Trigonal Zr5VC4 from first principles

Zr5VC4 was built from Ti5VC4 (P-3m1; itself made from Ti3C2 by substitution) by replacing Ti by Zr.

Method
VASP relaxed the cell in PBEsol, with PBE PAW potentials (C, V_sv, Zr_sv), a 520 eV cutoff, Gaussian smearing of 0.1 eV. A copy was also relaxed with the machine-learned potential PET-OMat-S.

Computing times, on virtual CPUs of a shared server
Method | k-points | One run
PBEsol (VASP) | 12×12×2 | 4.4 min on 1 CPU
LAK (VASP) | 12×12×2 | 11 min on 2 CPUs
PET-OMat-S | n/a | under 1 s on 1 CPU
One run is the wall time to compute the 10-atom cell from scratch, at fixed geometry with those k-points, plus any analysis of its bands, orbitals and charges, which differs between methods.

A machine-learned potential finds that this structure, once disturbed, distorts and gains at least 29 meV per atom. The density of states is a broadened average over interpolated bands, and can be 20% or more from the value at the Fermi level itself. The formation energy's elemental references include diamond-cubic C.

Properties
Method | Formation energy (eV/atom) | Volume per atom (Å³) | Density of states at E_F (states/eV per atom)
PBEsol | −0.645 | 14.57 | 0.32
PET-OMat-S | −0.622 | 15.03 | n/a

It has no band gap in PBEsol, and the states at the Fermi level are mainly Zr d and V d.

Stability
At 0 K, PET-OMat-S finds it unstable against strain.

Structure
{"space_group": "P-3m1 (No. 164)", "abc_angstrom": [3.246, 3.246, 15.967], "angles": [90, 90, 120], "sites": [["C", "2d", 0.3333, 0.6667, 0.0884], ["C", "2d", 0.3333, 0.6667, 0.4291], ["Zr", "2d", 0.6667, 0.3333, 0.1622], ["Zr", "2d", 0.6667, 0.3333, 0.3562], ["Zr", "1a", 0, 0, 0], ["V", "1b", 0, 0, 0.5]]}